Relaxed structures: TiTaSi4

Films of TiTaSi4 with (110) faces were cut to different thicknesses. Each has the bulk's composition, and bare surfaces. Indices refer to the conventional cell of the ordered crystal (C2/m). The in-plane lattice was held at the bulk's, and all atoms relaxed.

TiTaSi4 (C2/m), relaxed in PBEsol (GPAW):
{"group": "C2/m", "cell": {"a": 13.603, "b": 3.531, "c": 7.173, "beta": 90.07}, "sites": [["Si", "4i", 0.0588, 0.5, 0.878], ["Si", "4i", 0.0603, 0.5, 0.3716], ["Si", "4i", 0.2474, 0, 0.372], ["Si", "4i", 0.2481, 0.5, 0.1226], ["Ta", "4i", 0.1058, 0, 0.6253], ["Ti", "4i", 0.1043, 0, 0.1245]]}

The (110) surface of TiTaSi4 (C2/m), 3.4 Å film, relaxed in PBEsol (GPAW):
12
Lattice="7.1729 0 0 -0.0078 7.0268 0 0 0 15.7007" pbc="T T F"
Ti 0.571 1.287 6.549
Ta 4.777 1.285 6.933
Si 6.42 3.458 6.977
Si 0.541 5.751 7.077
Si 2.699 6.774 7.073
Si 2.597 2.876 7.196
Si 4.568 3.264 8.505
Si 6.624 0.389 8.623
Si 4.458 6.393 8.628
Si 0.745 2.682 8.724
Ta 2.388 4.855 8.767
Ti 6.594 4.853 9.152

The (110) surface of TiTaSi4 (C2/m), 6.8 Å film, relaxed in PBEsol (GPAW):
24
Lattice="7.1729 0 0 -0.0078 7.0268 0 0 0 19.1131" pbc="T T F"
Ti 0.877 1.336 6.697
Ta 4.497 1.361 6.755
Si 2.684 3.201 6.996
Si 6.275 3.255 7.002
Si 0.876 5.727 7.404
Si 4.488 5.761 7.433
Si 2.659 0.196 8.032
Si 6.305 0.183 8.064
Si 0.88 2.846 8.679
Si 4.494 2.894 8.712
Ta 2.686 4.787 9.181
Ti 6.266 4.805 9.191
Ti 0.899 0.449 9.922
Ta 4.479 0.466 9.932
Si 2.671 2.36 10.401
Si 6.285 2.407 10.434
Si 0.86 5.07 11.049
Si 4.507 5.057 11.081
Si 2.67 6.519 11.68
Si 6.281 6.553 11.71
Si 0.89 1.998 12.111
Si 4.481 2.052 12.118
Ta 2.668 3.892 12.358
Ti 6.288 3.917 12.417

The (110) surface of TiTaSi4 (C2/m), 10.2 Å film, relaxed in PBEsol (GPAW):
36
Lattice="7.1729 0 0 -0.0078 7.0268 0 0 0 22.5255" pbc="T T F"
Ti 0.883 1.351 6.696
Ta 4.493 1.356 6.753
Si 2.688 3.21 6.991
Si 6.273 3.257 7.002
Si 0.873 5.684 7.387
Si 4.489 5.717 7.398
Si 2.659 0.172 7.994
Si 6.305 0.163 8.027
Si 0.883 2.839 8.677
Si 4.493 2.875 8.713
Ta 2.687 4.786 9.193
Ti 6.266 4.802 9.201
Ti 0.9 0.472 9.91
Ta 4.478 0.481 9.929
Si 2.666 2.362 10.412
Si 6.291 2.41 10.418
Si 0.865 4.922 11.038
Si 4.502 4.918 11.04
Si 2.655 6.475 11.486
Si 6.292 6.471 11.487
Si 0.874 1.957 12.107
Si 4.499 2.004 12.114
Ta 2.687 3.885 12.597
Ti 6.265 3.895 12.615
Ti 0.891 6.591 13.324
Ta 4.47 6.607 13.332
Si 2.672 1.491 13.813
Si 6.282 1.527 13.849
Si 0.86 4.203 14.498
Si 4.506 4.195 14.531
Si 2.668 5.676 15.128
Si 6.284 5.709 15.139
Si 0.892 1.11 15.523
Si 4.477 1.157 15.534
Ta 2.672 3.011 15.772
Ti 6.282 3.015 15.829
